Relaxed structures: In3N2P

In In3N2P, one P atom in 6 was replaced by Ge, As or Se. All runs used one cell of 36 atoms, in which the atoms and the lattice relaxed.

Ge substituting for P in In3N2P (Cc), 1 in 6, spin-polarized, relaxed in r2SCAN:
36
Lattice="-3.6423 0.0005 5.9766 7.6249 -0.0022 6.1857 -5.6358 9.8066 -0.1052" pbc="T T T"
Ge -4.727 9.305 0.535
N -0.924 2.787 0.675
N -2.882 6.021 0.788
In -0.847 2.927 2.869
In -2.977 5.852 3.019
In -4.302 9.049 3.085
P -0.85 0.491 3.656
N -2.711 3.745 3.66
P -0.878 7.139 3.68
N 2.966 0.526 3.776
N -4.678 7.036 3.768
N 0.929 3.763 3.854
In -2.669 3.548 5.861
In 2.998 0.307 5.963
In 2.965 6.841 5.959
In -4.82 7.185 6.01
In 0.825 3.949 6.088
In 6.382 0.703 6.166
In -0.527 0.759 6.176
In -0.615 7.251 6.154
In 5.012 4.001 6.264
N -4.507 9.291 6.623
P -2.703 5.927 6.658
N 1.088 6.028 6.735
P 2.924 2.678 6.761
N -0.861 2.781 6.844
N -0.905 9.28 6.862
In -4.464 9.503 8.817
In 1.163 6.251 8.93
In -0.986 2.62 9.088
In -2.443 5.804 9.13
In -1.045 9.12 9.083
In 3.187 2.57 9.228
N -0.732 7.023 9.714
P 1.113 3.89 9.769
N 2.915 0.536 9.911

Ge substituting for P in In3N2P (Cc), 1 in 6, spin-polarized, relaxed in PBEsol:
36
Lattice="-3.6267 0.0001 5.9469 7.609 -0.0036 6.1653 -5.6211 9.7698 -0.111" pbc="T T T"
Ge -4.714 9.283 0.516
N -0.924 2.781 0.672
N -2.877 6.005 0.789
In -0.842 2.91 2.858
In -2.968 5.825 3.011
In -4.281 9.006 3.056
P -0.839 0.479 3.629
N -2.701 3.725 3.641
P -0.873 7.108 3.656
N 2.962 0.52 3.761
N 0.927 3.744 3.841
N -4.664 7.004 3.753
In -2.656 3.53 5.832
In 2.997 0.305 5.938
In 2.965 6.815 5.933
In -4.803 7.16 5.984
In -0.51 0.76 6.137
In 0.826 3.938 6.065
In -0.605 7.228 6.123
In 6.358 0.705 6.153
In 5.004 3.991 6.239
P -2.689 5.907 6.618
N -4.487 9.257 6.587
P 2.92 2.672 6.728
N 1.092 6.011 6.704
N -0.854 2.771 6.817
N -0.902 9.246 6.84
In -4.442 9.466 8.77
In 1.169 6.228 8.89
In -0.977 2.604 9.05
In -2.426 5.776 9.083
In -1.037 9.082 9.053
In 3.186 2.556 9.188
P 1.116 3.871 9.721
N -0.722 6.991 9.67
N 2.911 0.531 9.878

As substituting for P in In3N2P (Cc), 1 in 6, relaxed in r2SCAN:
36
Lattice="-3.6773 -0.0001 6.0357 7.5385 -0.0004 6.1494 -5.6082 9.7907 -0.0572" pbc="T T T"
As -4.674 9.179 0.63
N -0.889 2.761 0.665
N -2.861 5.995 0.811
In -0.856 2.968 2.865
In -3.006 5.871 3.05
In -4.424 9.075 3.163
P -0.902 0.61 3.712
N -2.723 3.771 3.685
P -0.901 7.135 3.71
N 2.892 0.517 3.757
N -4.704 7.038 3.836
N 0.906 3.786 3.872
In -2.694 3.556 5.884
In 2.919 6.769 5.917
In 2.92 0.298 5.955
In 0.761 3.921 6.11
In -4.849 7.175 6.073
In -0.622 0.74 6.181
In 6.331 0.679 6.158
In 4.945 3.973 6.242
In -0.659 7.24 6.185
P -2.738 5.92 6.718
N -4.554 9.277 6.703
P 2.864 2.661 6.782
N 1.044 6.009 6.751
N -0.928 2.755 6.898
N -0.937 9.266 6.903
In 1.083 6.232 8.949
In -4.536 9.494 8.902
In -1.074 2.611 9.138
In -1.078 9.135 9.144
In -2.506 5.814 9.189
In 3.103 2.559 9.255
P 1.028 3.875 9.804
N -0.791 7.028 9.758
N 2.831 0.528 9.961

As substituting for P in In3N2P (Cc), 1 in 6, relaxed in PBEsol:
36
Lattice="-3.6587 -0.0006 6.0094 7.5179 0 6.1332 -5.5878 9.7566 -0.0625" pbc="T T T"
As -4.657 9.15 0.615
N -0.885 2.755 0.661
N -2.852 5.977 0.813
In -0.849 2.957 2.851
In -2.993 5.848 3.043
In -4.402 9.037 3.146
N 2.885 0.513 3.745
P -0.894 0.605 3.69
N -2.711 3.755 3.667
P -0.894 7.108 3.688
N -4.685 7.009 3.826
N 0.905 3.77 3.864
In 2.917 0.297 5.934
In -2.678 3.543 5.856
In 2.918 6.743 5.893
In 6.31 0.681 6.146
In 0.763 3.911 6.092
In -4.827 7.152 6.053
In -0.609 0.744 6.153
In 4.935 3.965 6.22
In -0.649 7.22 6.158
P -2.721 5.901 6.682
N 1.047 5.991 6.725
N -4.531 9.247 6.672
P 2.86 2.655 6.753
N -0.92 2.75 6.878
N -0.928 9.237 6.885
In 1.091 6.211 8.913
In -4.51 9.461 8.862
In -1.062 2.599 9.108
In -2.488 5.789 9.147
In -1.066 9.1 9.116
In 3.101 2.546 9.219
N -0.779 6.999 9.718
P 1.033 3.861 9.762
N 2.828 0.524 9.932

Se substituting for P in In3N2P (Cc), 1 in 6, relaxed in r2SCAN:
36
Lattice="-3.6903 -0.0031 6.0517 7.5618 0.0009 6.1636 -5.6226 9.8007 -0.0588" pbc="T T T"
Se -4.684 9.203 0.631
N -0.881 2.761 0.679
N -2.866 6.019 0.804
In -0.856 2.97 2.883
In -3.009 5.866 3.048
In -4.427 9.087 3.241
P -0.914 0.585 3.715
N -2.731 3.767 3.693
P -0.906 7.137 3.714
N 2.9 0.517 3.752
N -4.712 7.042 3.816
N 0.911 3.784 3.884
In -2.708 3.566 5.893
In 2.923 6.697 5.922
In 2.93 0.297 5.972
In 6.273 0.732 6.134
In 0.761 3.938 6.122
In -4.853 7.174 6.071
In -0.549 0.788 6.172
In -0.666 7.246 6.189
In 4.968 3.98 6.262
P -2.741 5.929 6.742
N -4.571 9.282 6.717
P 2.875 2.671 6.796
N 1.045 6.035 6.784
N -0.938 2.76 6.912
N -0.925 9.277 6.916
In -4.545 9.497 8.925
In 1.073 6.231 8.985
In -1.076 2.619 9.158
In -2.523 5.815 9.216
In -1.094 9.125 9.154
In 3.119 2.559 9.271
P 1.037 3.868 9.835
N -0.803 7.032 9.814
N 2.847 0.522 9.991

Se substituting for P in In3N2P (Cc), 1 in 6, relaxed in PBEsol:
36
Lattice="-3.6742 -0.0037 6.0201 7.5436 0.0011 6.1405 -5.6046 9.766 -0.0637" pbc="T T T"
Se -4.667 9.173 0.614
N -0.876 2.755 0.673
N -2.857 6 0.805
In -0.849 2.961 2.867
In -2.998 5.843 3.039
In -4.41 9.051 3.215
N 2.895 0.513 3.734
P -0.91 0.582 3.688
N -2.719 3.75 3.671
P -0.9 7.11 3.689
N -4.697 7.013 3.8
N 0.909 3.768 3.873
In 2.928 0.296 5.943
In -2.691 3.553 5.861
In 2.922 6.673 5.895
In -4.834 7.15 6.045
In 6.258 0.731 6.12
In -0.541 0.789 6.138
In 0.762 3.925 6.101
In 4.961 3.97 6.233
In -0.657 7.224 6.156
P -2.727 5.91 6.701
N -4.549 9.251 6.68
P 2.873 2.663 6.758
N 1.047 6.015 6.75
N -0.932 2.753 6.886
N -0.92 9.246 6.889
In 1.078 6.208 8.941
In -4.521 9.464 8.877
In -1.067 2.608 9.122
In -1.085 9.091 9.118
In 3.119 2.546 9.226
In -2.506 5.789 9.168
P 1.042 3.851 9.782
N -0.792 7.004 9.763
N 2.843 0.518 9.952
